Relaxed structures: CoGa

A uniaxial stress strained CoGa along [111]. Positive strain is tensile. The atoms and the rest of the lattice relaxed, so that the only stress is the imposed one.

CoGa (Pm-3m), -1.6% uniaxial strain along [111], relaxed in PBE (VASP):
{"group": "R-3m", "cell": {"a": 4.091, "c": 4.911}, "sites": [["Co", "3a", 0, 0, 0], ["Ga", "3b", 0, 0, 0.5]]}

CoGa (Pm-3m), -0.8% uniaxial strain along [111], relaxed in PBE (VASP):
{"group": "R-3m", "cell": {"a": 4.083, "c": 4.951}, "sites": [["Co", "3a", 0, 0, 0], ["Ga", "3b", 0, 0, 0.5]]}

CoGa (Pm-3m), +0.8% uniaxial strain along [111], relaxed in PBE (VASP):
{"group": "R-3m", "cell": {"a": 4.067, "c": 5.031}, "sites": [["Co", "3a", 0, 0, 0], ["Ga", "3b", 0, 0, 0.5]]}

CoGa (Pm-3m), +1.6% uniaxial strain along [111], relaxed in PBE (VASP):
{"group": "R-3m", "cell": {"a": 4.059, "c": 5.071}, "sites": [["Co", "3a", 0, 0, 0], ["Ga", "3b", 0, 0, 0.5]]}

CoGa (Pm-3m), +1.6% uniaxial strain along [111], other dimensions held, relaxed in PBE (VASP):
{"group": "R-3m", "cell": {"a": 4.075, "c": 5.071}, "sites": [["Co", "3a", 0, 0, 0], ["Ga", "3b", 0, 0, 0.5]]}
